Crystal record: Nb5Co4P4 (I4/m)

The starting structure is that of Nb5Pd4As4 (I4/m), with Pd replaced by Co, and As replaced by P.

Method
VASP relaxed the atoms and the lattice in PBE, with PBE PAW potentials (P, Co, Nb_pv), a 520 eV cutoff, Gaussian smearing of 0.1 eV and 8×8×8 k-points along the computed cell's own vectors. The spins are collinear and spin–orbit coupling is left out, so no moment has an orbital part. An atom's moment is the part within a sphere round it, so the atoms' moments needn't add up to the cell's.

Computing times, on virtual CPUs of a shared server
Method | k-points | Work | Runs | Total CPU time
PBE (VASP) | 8×8×8 | 1 cell of 13 atoms, relaxed | 6 | 9.9 h
A total includes any relaxation, mostly from another method's geometry, and further runs for band edges, spin states, other properties or references, whose cells and meshes can differ.

The PBE formation energy is against the pure elements, each relaxed by the same method, and has no fitted corrections. In a test on known compounds, such values lay typically 0.05 eV per atom from measured enthalpies, and over 0.18 in one case of ten. It doesn't show whether the crystal is stable against other compounds.

Structure
The crystal is tetragonal, I4/m (No. 87), with a = 9.958 Å, c = 3.517 Å. These and the sites are of the conventional cell, and the computed one has 13 atoms.

Element | Site | Position | Spin moment in PBE (μB)
P | 8h | 0.2629, 0.0547, 0 | 0.00
Co | 8h | 0.1106, 0.4199, 0 | 0.00
Nb | 8h | 0.3690, 0.3030, 0 | 0.00
Nb | 2a | 0, 0, 0 | 0.00

Results
Net spin moment of the 13-atom cell: PBE gives 0.00 μB
Formation energy: PBE gives −0.828 eV/atom
Volume: PBE gives 13.41 Å³ per atom

In PBE the state given has no atom with a moment of 0.1 μB or more, and no gap or one of under 0.1 eV. Its spins started with sizes of 2.5 μB on Co. The crystal was first relaxed from a start with parallel spins, and two other patterns of signs were then tried at that geometry. Both ended with much the same moments as the first. An order that wasn't tried may lie lower. The relaxation kept the symmetry of the atoms and their starting spins. Any distortions of under 0.02 Å were then averaged out.